Relaxed structures: CaRu2P2

In CaRu2P2, one Ca atom in 5 was replaced by Mg, K or Sr. All runs used one cell of 25 atoms, in which the atoms and the lattice relaxed.

CaRu2P2 (I4/mmm), relaxed in r2SCAN:
{"group": "I4/mmm", "cell": {"a": 4.046, "c": 9.849}, "sites": [["Ca", "2a", 0, 0, 0], ["P", "4e", 0, 0, 0.3656], ["Ru", "4d", 0, 0.5, 0.25]]}

CaRu2P2 (I4/mmm), relaxed in r2SCAN+SOC:
{"group": "I4/mmm", "cell": {"a": 4.046, "c": 9.848}, "sites": [["Ca", "2a", 0, 0, 0], ["P", "4e", 0, 0, 0.3657], ["Ru", "4d", 0, 0.5, 0.25]]}

CaRu2P2 (I4/mmm), relaxed in HSE06:
{"group": "I4/mmm", "cell": {"a": 4.036, "c": 9.73}, "sites": [["Ca", "2a", 0, 0, 0], ["P", "4e", 0, 0, 0.3656], ["Ru", "4d", 0, 0.5, 0.25]]}

CaRu2P2 (I4/mmm), relaxed in HISS:
{"group": "I4/mmm", "cell": {"a": 4.027, "c": 9.656}, "sites": [["Ca", "2a", 0, 0, 0], ["P", "4e", 0, 0, 0.3651], ["Ru", "4d", 0, 0.5, 0.25]]}

Mg substituting for Ca in CaRu2P2 (I4/mmm), 1 in 5, relaxed in r2SCAN:
{"group": "I4/m", "cell": {"a": 9.043, "c": 9.643}, "sites": [["Ca", "8h", 0.0977, 0.2953, 0.5], ["Mg", "2a", 0, 0, 0], ["P", "4e", 0, 0, 0.3613], ["P", "16i", 0.1026, 0.3033, 0.1298], ["Ru", "4d", 0, 0.5, 0.25], ["Ru", "16i", 0.0992, 0.8006, 0.242]]}

Mg substituting for Ca in CaRu2P2 (I4/mmm), 1 in 5, relaxed in PBEsol:
{"group": "I4/m", "cell": {"a": 9.009, "c": 9.49}, "sites": [["Ca", "8h", 0.0985, 0.2965, 0.5], ["Mg", "2a", 0, 0, 0], ["P", "4e", 0, 0, 0.3671], ["P", "16i", 0.1026, 0.3029, 0.1281], ["Ru", "4d", 0, 0.5, 0.25], ["Ru", "16i", 0.0989, 0.8009, 0.2433]]}

Mg substituting for Ca in CaRu2P2 (I4/mmm), 1 in 5, relaxed in r2SCAN+SOC:
{"group": "I4/m", "cell": {"a": 9.043, "c": 9.642}, "sites": [["Ca", "8h", 0.0977, 0.2952, 0.5], ["Mg", "2a", 0, 0, 0], ["P", "4e", 0, 0, 0.3613], ["P", "16i", 0.1026, 0.3033, 0.1297], ["Ru", "4d", 0, 0.5, 0.25], ["Ru", "16i", 0.0992, 0.8006, 0.2419]]}

Mg substituting for Ca in CaRu2P2 (I4/mmm), 1 in 5, relaxed in HSE06:
{"group": "I4/m", "cell": {"a": 9.019, "c": 9.534}, "sites": [["Ca", "8h", 0.098, 0.2958, 0.5], ["Mg", "2a", 0, 0, 0], ["P", "4e", 0, 0, 0.3621], ["P", "16i", 0.1023, 0.3028, 0.1301], ["Ru", "4d", 0, 0.5, 0.25], ["Ru", "16i", 0.0992, 0.8007, 0.2427]]}

Mg substituting for Ca in CaRu2P2 (I4/mmm), 1 in 5, relaxed in HISS:
{"group": "I4/m", "cell": {"a": 8.999, "c": 9.458}, "sites": [["Ca", "8h", 0.098, 0.2959, 0.5], ["Mg", "2a", 0, 0, 0], ["P", "4e", 0, 0, 0.3618], ["P", "16i", 0.1022, 0.3027, 0.1304], ["Ru", "4d", 0, 0.5, 0.25], ["Ru", "16i", 0.0992, 0.8007, 0.2431]]}

K substituting for Ca in CaRu2P2 (I4/mmm), 1 in 5, relaxed in r2SCAN:
{"group": "I4/m", "cell": {"a": 9.042, "c": 10.217}, "sites": [["Ca", "8h", 0.1053, 0.3058, 0.5], ["K", "2a", 0, 0, 0], ["P", "4e", 0, 0, 0.3703], ["P", "16i", 0.0985, 0.2978, 0.1423], ["Ru", "4d", 0, 0.5, 0.25], ["Ru", "16i", 0.0999, 0.8002, 0.2574]]}

K substituting for Ca in CaRu2P2 (I4/mmm), 1 in 5, relaxed in PBEsol:
{"group": "I4/m", "cell": {"a": 9.019, "c": 9.848}, "sites": [["Ca", "8h", 0.103, 0.304, 0.5], ["K", "2a", 0, 0, 0], ["P", "4e", 0, 0, 0.3718], ["P", "16i", 0.0992, 0.2987, 0.136], ["Ru", "4d", 0, 0.5, 0.25], ["Ru", "16i", 0.1, 0.7998, 0.2553]]}

K substituting for Ca in CaRu2P2 (I4/mmm), 1 in 5, relaxed in r2SCAN+SOC:
{"group": "I4/m", "cell": {"a": 9.042, "c": 10.216}, "sites": [["Ca", "8h", 0.1054, 0.3058, 0.5], ["K", "2a", 0, 0, 0], ["P", "4e", 0, 0, 0.3704], ["P", "16i", 0.0985, 0.2978, 0.1423], ["Ru", "4d", 0, 0.5, 0.25], ["Ru", "16i", 0.0999, 0.8002, 0.2575]]}

K substituting for Ca in CaRu2P2 (I4/mmm), 1 in 5, relaxed in HSE06:
{"group": "I4/m", "cell": {"a": 9.025, "c": 10.051}, "sites": [["Ca", "8h", 0.1048, 0.3058, 0.5], ["K", "2a", 0, 0, 0], ["P", "4e", 0, 0, 0.3708], ["P", "16i", 0.0987, 0.2977, 0.1422], ["Ru", "4d", 0, 0.5, 0.25], ["Ru", "16i", 0.0999, 0.8001, 0.2573]]}

K substituting for Ca in CaRu2P2 (I4/mmm), 1 in 5, relaxed in HISS:
{"group": "I4/m", "cell": {"a": 9.002, "c": 10.041}, "sites": [["Ca", "8h", 0.1057, 0.3066, 0.5], ["K", "2a", 0, 0, 0], ["P", "4e", 0, 0, 0.3712], ["P", "16i", 0.0985, 0.2972, 0.1444], ["Ru", "4d", 0, 0.5, 0.25], ["Ru", "16i", 0.0999, 0.8002, 0.2582]]}

Sr substituting for Ca in CaRu2P2 (I4/mmm), 1 in 5, relaxed in r2SCAN:
{"group": "I4/m", "cell": {"a": 9.049, "c": 10.141}, "sites": [["Ca", "8h", 0.1025, 0.3038, 0.5], ["P", "4e", 0, 0, 0.3699], ["P", "16i", 0.0986, 0.2983, 0.1406], ["Ru", "4d", 0, 0.5, 0.25], ["Ru", "16i", 0.1001, 0.8003, 0.2559], ["Sr", "2a", 0, 0, 0]]}

Sr substituting for Ca in CaRu2P2 (I4/mmm), 1 in 5, relaxed in PBEsol:
{"group": "I4/m", "cell": {"a": 9.024, "c": 9.779}, "sites": [["Ca", "8h", 0.1012, 0.302, 0.5], ["P", "4e", 0, 0, 0.371], ["P", "16i", 0.0992, 0.2994, 0.134], ["Ru", "4d", 0, 0.5, 0.25], ["Ru", "16i", 0.1002, 0.7998, 0.2535], ["Sr", "2a", 0, 0, 0]]}

Sr substituting for Ca in CaRu2P2 (I4/mmm), 1 in 5, relaxed in r2SCAN+SOC:
{"group": "I4/m", "cell": {"a": 9.05, "c": 10.14}, "sites": [["Ca", "8h", 0.1025, 0.3038, 0.5], ["P", "4e", 0, 0, 0.3698], ["P", "16i", 0.0986, 0.2983, 0.1406], ["Ru", "4d", 0, 0.5, 0.25], ["Ru", "16i", 0.1001, 0.8003, 0.2558], ["Sr", "2a", 0, 0, 0]]}

Sr substituting for Ca in CaRu2P2 (I4/mmm), 1 in 5, relaxed in HSE06:
{"group": "I4/m", "cell": {"a": 9.032, "c": 9.956}, "sites": [["Ca", "8h", 0.102, 0.3032, 0.5], ["P", "4e", 0, 0, 0.3694], ["P", "16i", 0.099, 0.2987, 0.1397], ["Ru", "4d", 0, 0.5, 0.25], ["Ru", "16i", 0.1, 0.8001, 0.2549], ["Sr", "2a", 0, 0, 0]]}

Sr substituting for Ca in CaRu2P2 (I4/mmm), 1 in 5, relaxed in HISS:
{"group": "I4/m", "cell": {"a": 9.012, "c": 9.919}, "sites": [["Ca", "8h", 0.1024, 0.3038, 0.5], ["P", "4e", 0, 0, 0.3696], ["P", "16i", 0.0989, 0.2985, 0.1413], ["Ru", "4d", 0, 0.5, 0.25], ["Ru", "16i", 0.0999, 0.8002, 0.2555], ["Sr", "2a", 0, 0, 0]]}
